Relaxed structures: EuO

Films of EuO were cut with (001) or (110) faces. Each has the bulk's composition, and bare surfaces. The in-plane lattice was held at the bulk's, and all atoms relaxed.

The (001) surface of EuO (Fm-3m), 9.9 Å film, spin-polarized, relaxed in PBEsol:
8
Lattice="3.5109 0 0 0 3.5109 0 0 0 20.4477" pbc="T T F"
Eu 1.755 1.755 6.502
O 0 0 6.607
O 1.755 1.755 8.904
Eu 0 0 8.996
O 0 0 11.544
Eu 1.755 1.755 11.451
O 1.755 1.755 13.841
Eu 0 0 13.946

The (110) surface of EuO (Fm-3m), 8.8 Å film, spin-polarized, relaxed in PBEsol:
10
Lattice="3.5109 0 0 0 4.9651 0 0 0 20.0217" pbc="T T F"
Eu 1.755 2.483 6.477
O 1.755 0 6.751
O 0 2.483 8.142
Eu 0 0 8.217
O 1.755 0 10.011
Eu 1.755 2.483 10.011
Eu 0 0 11.805
O 0 2.483 11.88
O 1.755 0 13.271
Eu 1.755 2.483 13.545
